Relaxed structures: Ca3LaY3Te8

In Ca3LaY3Te8, one Y atom in 6 was replaced by Sc or W. All runs used one cell of 30 atoms, in which the atoms and the lattice relaxed.

Ca3LaY3Te8 (R-3m), relaxed in r2SCAN (our DFT code):
{"group": "R-3m", "cell": {"a": 8.823, "c": 21.918}, "sites": [["Ca", "9d", 0, 0.5, 0.5], ["La", "3a", 0, 0, 0], ["Te", "6c", 0, 0, 0.2517], ["Te", "18h", 0.0138, 0.5069, 0.2494], ["Y", "9e", 0, 0.5, 0]]}

Ca3LaY3Te8 (R-3m), relaxed in PBEsol (our DFT code):
{"group": "R-3m", "cell": {"a": 8.678, "c": 21.579}, "sites": [["Ca", "9d", 0, 0.5, 0.5], ["La", "3a", 0, 0, 0], ["Te", "6c", 0, 0, 0.2515], ["Te", "18h", 0.0163, 0.5082, 0.2485], ["Y", "9e", 0, 0.5, 0]]}

Ca3LaY3Te8 (R-3m), relaxed in HSE06 (our DFT code):
{"group": "R-3m", "cell": {"a": 8.786, "c": 21.901}, "sites": [["Ca", "9d", 0, 0.5, 0.5], ["La", "3a", 0, 0, 0], ["Te", "6c", 0, 0, 0.252], ["Te", "18h", 0.0146, 0.5073, 0.2494], ["Y", "9e", 0, 0.5, 0]]}

Ca3LaY3Te8 (R-3m), relaxed in HSEsol (our DFT code):
{"group": "R-3m", "cell": {"a": 8.696, "c": 21.636}, "sites": [["Ca", "9d", 0, 0.5, 0.5], ["La", "3a", 0, 0, 0], ["Te", "6c", 0, 0, 0.2518], ["Te", "18h", 0.0158, 0.5079, 0.2489], ["Y", "9e", 0, 0.5, 0]]}

Ca3LaY3Te8 (R-3m), relaxed in optB88-vdW (CP2K):
{"group": "R-3m", "cell": {"a": 8.809, "c": 21.887}, "sites": [["Ca", "9d", 0, 0.5, 0.5], ["La", "3a", 0, 0, 0], ["Te", "6c", 0, 0, 0.2515], ["Te", "18h", 0.0161, 0.508, 0.2484], ["Y", "9e", 0, 0.5, 0]]}

Sc substituting for Y in Ca3LaY3Te8 (R-3m), 1 in 6, relaxed in r2SCAN (our DFT code):
{"group": "C2/m", "cell": {"a": 15.233, "b": 8.784, "c": 15.437, "beta": 109.12}, "sites": [["Ca", "4i", 0.2488, 0.5, 0.7459], ["Ca", "8j", 0.0001, 0.2493, 0.7494], ["La", "2a", 0, 0, 0], ["La", "2d", 0, 0.5, 0.5], ["Sc", "2c", 0, 0, 0.5], ["Te", "4i", 0.1231, 0, 0.3806], ["Te", "4i", 0.1261, 0.5, 0.8768], ["Te", "4i", 0.1317, 0.5, 0.3736], ["Te", "4i", 0.1318, 0, 0.8738], ["Te", "8j", 0.126, 0.2339, 0.623], ["Te", "8j", 0.1292, 0.2599, 0.1268], ["Y", "2b", 0, 0.5, 0], ["Y", "4e", 0.25, 0.25, 0], ["Y", "4f", 0.25, 0.25, 0.5]]}

Sc substituting for Y in Ca3LaY3Te8 (R-3m), 1 in 6, relaxed in PBEsol (our DFT code):
{"group": "C2/m", "cell": {"a": 14.981, "b": 8.64, "c": 15.194, "beta": 109.13}, "sites": [["Ca", "4i", 0.2487, 0.5, 0.7454], ["Ca", "8j", 0.0001, 0.2495, 0.7496], ["La", "2a", 0, 0, 0], ["La", "2d", 0, 0.5, 0.5], ["Sc", "2c", 0, 0, 0.5], ["Te", "4i", 0.1225, 0, 0.3805], ["Te", "4i", 0.1261, 0.5, 0.8764], ["Te", "4i", 0.1326, 0.5, 0.3722], ["Te", "4i", 0.1327, 0, 0.8724], ["Te", "8j", 0.1267, 0.2312, 0.6241], ["Te", "8j", 0.1305, 0.2618, 0.1282], ["Y", "2b", 0, 0.5, 0], ["Y", "4e", 0.25, 0.25, 0], ["Y", "4f", 0.25, 0.25, 0.5]]}

Sc substituting for Y in Ca3LaY3Te8 (R-3m), 1 in 6, relaxed in HSE06 (our DFT code):
{"group": "C2/m", "cell": {"a": 15.168, "b": 8.746, "c": 15.415, "beta": 109.08}, "sites": [["Ca", "4i", 0.2488, 0.5, 0.7457], ["Ca", "8j", 0.0001, 0.2494, 0.7496], ["La", "2a", 0, 0, 0], ["La", "2d", 0, 0.5, 0.5], ["Sc", "2c", 0, 0, 0.5], ["Te", "4i", 0.1229, 0, 0.3812], ["Te", "4i", 0.1263, 0.5, 0.8771], ["Te", "4i", 0.1322, 0.5, 0.3736], ["Te", "4i", 0.1323, 0, 0.8738], ["Te", "8j", 0.1258, 0.2324, 0.6227], ["Te", "8j", 0.1295, 0.2606, 0.1268], ["Y", "2b", 0, 0.5, 0], ["Y", "4e", 0.25, 0.25, 0], ["Y", "4f", 0.25, 0.25, 0.5]]}

Sc substituting for Y in Ca3LaY3Te8 (R-3m), 1 in 6, relaxed in HSEsol (our DFT code):
{"group": "C2/m", "cell": {"a": 15.011, "b": 8.657, "c": 15.235, "beta": 109.11}, "sites": [["Ca", "4i", 0.2487, 0.5, 0.7456], ["Ca", "8j", 0.0001, 0.2495, 0.7497], ["La", "2a", 0, 0, 0], ["La", "2d", 0, 0.5, 0.5], ["Sc", "2c", 0, 0, 0.5], ["Te", "4i", 0.1226, 0, 0.381], ["Te", "4i", 0.1263, 0.5, 0.8768], ["Te", "4i", 0.1325, 0.5, 0.3728], ["Te", "4i", 0.1326, 0, 0.873], ["Te", "8j", 0.1263, 0.2313, 0.6235], ["Te", "8j", 0.1301, 0.2614, 0.1277], ["Y", "2b", 0, 0.5, 0], ["Y", "4e", 0.25, 0.25, 0], ["Y", "4f", 0.25, 0.25, 0.5]]}

Sc substituting for Y in Ca3LaY3Te8 (R-3m), 1 in 6, relaxed in optB88-vdW (CP2K):
{"group": "C2/m", "cell": {"a": 15.212, "b": 8.776, "c": 15.41, "beta": 109.15}, "sites": [["Ca", "4i", 0.2488, 0.5, 0.7456], ["Ca", "8j", 0.0002, 0.2494, 0.7495], ["La", "2a", 0, 0, 0], ["La", "2d", 0, 0.5, 0.5], ["Sc", "2c", 0, 0, 0.5], ["Te", "4i", 0.1228, 0, 0.3802], ["Te", "4i", 0.1261, 0.5, 0.8763], ["Te", "4i", 0.1324, 0.5, 0.3722], ["Te", "4i", 0.1326, 0, 0.8723], ["Te", "8j", 0.127, 0.2322, 0.6244], ["Te", "8j", 0.1303, 0.2617, 0.1283], ["Y", "2b", 0, 0.5, 0], ["Y", "4e", 0.25, 0.25, 0], ["Y", "4f", 0.25, 0.25, 0.5]]}

W substituting for Y in Ca3LaY3Te8 (R-3m), 1 in 6, relaxed in r2SCAN (our DFT code):
{"group": "C2/m", "cell": {"a": 15.141, "b": 8.696, "c": 15.411, "beta": 108.88}, "sites": [["Ca", "4i", 0.2455, 0.5, 0.7365], ["Ca", "8j", 0.0004, 0.2469, 0.7469], ["La", "2a", 0, 0, 0], ["La", "2d", 0, 0.5, 0.5], ["Te", "4i", 0.1188, 0, 0.3854], ["Te", "4i", 0.1265, 0.5, 0.8755], ["Te", "4i", 0.1322, 0.5, 0.3731], ["Te", "4i", 0.1325, 0, 0.8735], ["Te", "8j", 0.1226, 0.2245, 0.6196], ["Te", "8j", 0.1299, 0.2591, 0.128], ["W", "2c", 0, 0, 0.5], ["Y", "2b", 0, 0.5, 0], ["Y", "4e", 0.25, 0.25, 0], ["Y", "4f", 0.25, 0.25, 0.5]]}

W substituting for Y in Ca3LaY3Te8 (R-3m), 1 in 6, relaxed in PBEsol (our DFT code):
{"group": "C2/m", "cell": {"a": 14.869, "b": 8.552, "c": 15.191, "beta": 108.92}, "sites": [["Ca", "4i", 0.2455, 0.5, 0.7361], ["Ca", "8j", 0.0001, 0.2483, 0.7485], ["La", "2a", 0, 0, 0], ["La", "2d", 0, 0.5, 0.5], ["Te", "4i", 0.1173, 0, 0.3852], ["Te", "4i", 0.1268, 0.5, 0.8751], ["Te", "4i", 0.1331, 0, 0.8719], ["Te", "4i", 0.1333, 0.5, 0.3718], ["Te", "8j", 0.123, 0.2211, 0.6209], ["Te", "8j", 0.1316, 0.2609, 0.1296], ["W", "2c", 0, 0, 0.5], ["Y", "2b", 0, 0.5, 0], ["Y", "4e", 0.25, 0.25, 0], ["Y", "4f", 0.25, 0.25, 0.5]]}

W substituting for Y in Ca3LaY3Te8 (R-3m), 1 in 6, relaxed in HSE06 (our DFT code):
{"group": "C2/m", "cell": {"a": 15.071, "b": 8.661, "c": 15.404, "beta": 108.8}, "sites": [["Ca", "4i", 0.2449, 0.5, 0.7353], ["Ca", "8j", 0.0003, 0.2467, 0.7469], ["La", "2a", 0, 0, 0], ["La", "2d", 0, 0.5, 0.5], ["Te", "4i", 0.1186, 0, 0.3858], ["Te", "4i", 0.1267, 0.5, 0.8759], ["Te", "4i", 0.1327, 0.5, 0.3733], ["Te", "4i", 0.133, 0, 0.8736], ["Te", "8j", 0.1224, 0.2233, 0.6191], ["Te", "8j", 0.1302, 0.2597, 0.1279], ["W", "2c", 0, 0, 0.5], ["Y", "2b", 0, 0.5, 0], ["Y", "4e", 0.25, 0.25, 0], ["Y", "4f", 0.25, 0.25, 0.5]]}

W substituting for Y in Ca3LaY3Te8 (R-3m), 1 in 6, relaxed in HSEsol (our DFT code):
{"group": "C2/m", "cell": {"a": 14.911, "b": 8.571, "c": 15.233, "beta": 108.84}, "sites": [["Ca", "4i", 0.2449, 0.5, 0.7352], ["Ca", "8j", 0.0002, 0.247, 0.7472], ["La", "2a", 0, 0, 0], ["La", "2d", 0, 0.5, 0.5], ["Te", "4i", 0.1182, 0, 0.3856], ["Te", "4i", 0.1266, 0.5, 0.8756], ["Te", "4i", 0.133, 0.5, 0.3725], ["Te", "4i", 0.1332, 0, 0.8727], ["Te", "8j", 0.1228, 0.2223, 0.62], ["Te", "8j", 0.1309, 0.2605, 0.1288], ["W", "2c", 0, 0, 0.5], ["Y", "2b", 0, 0.5, 0], ["Y", "4e", 0.25, 0.25, 0], ["Y", "4f", 0.25, 0.25, 0.5]]}

W substituting for Y in Ca3LaY3Te8 (R-3m), 1 in 6, relaxed in optB88-vdW (CP2K):
{"group": "C2/m", "cell": {"a": 15.132, "b": 8.703, "c": 15.389, "beta": 108.96}, "sites": [["Ca", "4i", 0.2459, 0.5, 0.7377], ["Ca", "8j", 0.0004, 0.2475, 0.7479], ["La", "2a", 0, 0, 0], ["La", "2d", 0, 0.5, 0.5], ["Te", "4i", 0.1191, 0, 0.3841], ["Te", "4i", 0.1264, 0.5, 0.8753], ["Te", "4i", 0.1327, 0.5, 0.3719], ["Te", "4i", 0.1331, 0, 0.872], ["Te", "8j", 0.1243, 0.2242, 0.6218], ["Te", "8j", 0.131, 0.2609, 0.1294], ["W", "2c", 0, 0, 0.5], ["Y", "2b", 0, 0.5, 0], ["Y", "4e", 0.25, 0.25, 0], ["Y", "4f", 0.25, 0.25, 0.5]]}
